Relaxed structures: Pt2PdIn4

Films of Pt2PdIn4 with (10-11) faces were cut to different thicknesses. Each has the bulk's composition, and bare surfaces. Indices refer to the conventional cell of the ordered crystal (R-3m). The in-plane lattice was held at the bulk's, and all atoms relaxed.

Pt2PdIn4 (R-3m), relaxed in PBEsol:
{"group": "R-3m", "cell": {"a": 4.192, "c": 28.638}, "sites": [["In", "6c", 0, 0, 0.1972], ["In", "6c", 0, 0, 0.381], ["Pd", "3a", 0, 0, 0], ["Pt", "6c", 0, 0, 0.0961]]}

Pt2PdIn4 (R-3m), relaxed in r2SCAN+rVV10:
{"group": "R-3m", "cell": {"a": 4.186, "c": 28.794}, "sites": [["In", "6c", 0, 0, 0.197], ["In", "6c", 0, 0, 0.3811], ["Pd", "3a", 0, 0, 0], ["Pt", "6c", 0, 0, 0.0962]]}

The (10-11) surface of Pt2PdIn4 (R-3m), 3.6 Å film, relaxed in r2SCAN:
7
Lattice="9.9192 0.0043 0 -0.8968 4.1172 0 0 0 15.744" pbc="T T F"
In 3.723 0.811 6.93
In 7.173 3.719 7.134
Pt 6.203 1.351 7.851
Pd 9.021 1.965 7.872
Pt 1.92 2.575 7.893
In 0.95 0.207 8.61
In 4.401 3.115 8.814

The (10-11) surface of Pt2PdIn4 (R-3m), 3.6 Å film, relaxed in PBEsol:
7
Lattice="9.8481 0 0 -0.8921 4.0957 0 0 0 15.744" pbc="T T F"
In 3.692 0.804 6.937
In 7.128 3.698 7.115
Pt 6.171 1.344 7.848
Pd 8.956 1.951 7.872
Pt 1.893 2.557 7.896
In 0.936 0.204 8.629
In 4.372 3.097 8.807

The (10-11) surface of Pt2PdIn4 (R-3m), 7.2 Å film, relaxed in r2SCAN:
14
Lattice="9.9192 0.0043 0 -0.8968 4.1172 0 0 0 19.3454" pbc="T T F"
In 3.547 0.773 6.906
In 7.4 3.768 6.993
Pt 6.286 1.369 7.502
Pd 9.098 1.982 8.059
Pt 1.904 2.571 8.178
In 4.593 3.157 8.57
In 0.926 0.202 9.246
In 7.197 1.568 10.099
In 2.633 2.73 10.776
Pt 5.322 3.316 11.168
Pd 8.047 3.909 11.286
Pt 1.837 0.4 11.843
In 4.576 0.997 12.44
In -0.174 2.118 12.353

The (10-11) surface of Pt2PdIn4 (R-3m), 7.2 Å film, relaxed in PBEsol:
14
Lattice="9.8481 0 0 -0.8921 4.0957 0 0 0 19.3454" pbc="T T F"
In 3.545 0.772 6.933
In 7.373 3.751 7.042
Pt 6.252 1.362 7.503
Pd 9.028 1.966 8.131
Pt 1.892 2.557 8.165
In 4.569 3.14 8.583
In 0.954 0.208 9.238
In 7.109 1.549 10.107
In 2.602 2.712 10.763
Pt 5.28 3.295 11.181
Pd 7.992 3.886 11.214
Pt 1.812 0.395 11.843
In -0.202 2.101 12.303
In 4.519 0.984 12.412

The (10-11) surface of Pt2PdIn4 (R-3m), 10.8 Å film, relaxed in r2SCAN:
21
Lattice="9.9192 0.0043 0 -0.8968 4.1172 0 0 0 22.9468" pbc="T T F"
In 3.534 0.77 7.023
In 7.373 3.762 6.982
Pt 6.279 1.368 7.509
Pd 9.099 1.982 7.972
Pt 1.872 2.564 8.186
In 4.582 3.154 8.535
In 0.84 0.183 9.254
In 7.366 1.604 10.107
In 2.599 2.722 10.76
Pt 5.422 3.337 11.088
Pd 8.124 3.926 11.473
Pt 1.803 0.393 11.859
In 4.626 1.008 12.187
In -0.141 2.126 12.84
In 6.386 3.547 13.693
In 2.643 0.576 14.412
Pt 5.353 1.166 14.761
Pd 8.045 1.752 14.975
Pt 0.946 2.362 15.438
In 3.691 2.96 15.924
In 8.875 4.089 15.965

The (10-11) surface of Pt2PdIn4 (R-3m), 10.8 Å film, relaxed in PBEsol:
21
Lattice="9.8481 0 0 -0.8921 4.0957 0 0 0 22.9468" pbc="T T F"
In 7.321 3.74 7.003
In 3.509 0.764 7.058
Pt 6.237 1.358 7.525
Pd 9.033 1.968 7.978
Pt 1.842 2.546 8.196
In 4.544 3.135 8.554
In 0.824 0.179 9.268
In 7.323 1.595 10.112
In 2.579 2.707 10.763
Pt 5.389 3.319 11.09
Pd 8.064 3.901 11.473
Pt 1.783 0.388 11.857
In 4.593 1 12.184
In -0.152 2.112 12.835
In 6.348 3.528 13.679
In 2.628 0.572 14.392
Pt 5.329 1.161 14.751
Pd 7.987 1.74 14.969
Pt 0.935 2.349 15.421
In 3.662 2.943 15.889
In 8.807 4.063 15.944

The (10-11) surface of Pt2PdIn4 (R-3m), 10.8 Å film, relaxed in r2SCAN+rVV10:
21
Lattice="9.8966 0.0136 0 -0.8909 4.09 0 0 0 22.9468" pbc="T T F"
In 3.525 0.768 7.03
In 7.36 3.745 6.99
Pt 6.263 1.364 7.524
Pd 9.08 1.978 7.986
Pt 1.863 2.548 8.198
In 4.565 3.136 8.549
In 0.833 0.181 9.273
In 7.354 1.602 10.109
In 2.599 2.708 10.762
Pt 5.415 3.321 11.086
Pd 8.109 3.908 11.473
Pt 1.797 0.392 11.861
In 4.613 1.005 12.185
In -0.142 2.111 12.838
In 6.379 3.532 13.674
In 2.647 0.577 14.398
Pt 5.349 1.165 14.749
Pd 8.029 1.749 14.961
Pt 0.949 2.349 15.423
In 3.688 2.945 15.917
In 8.858 4.071 15.957
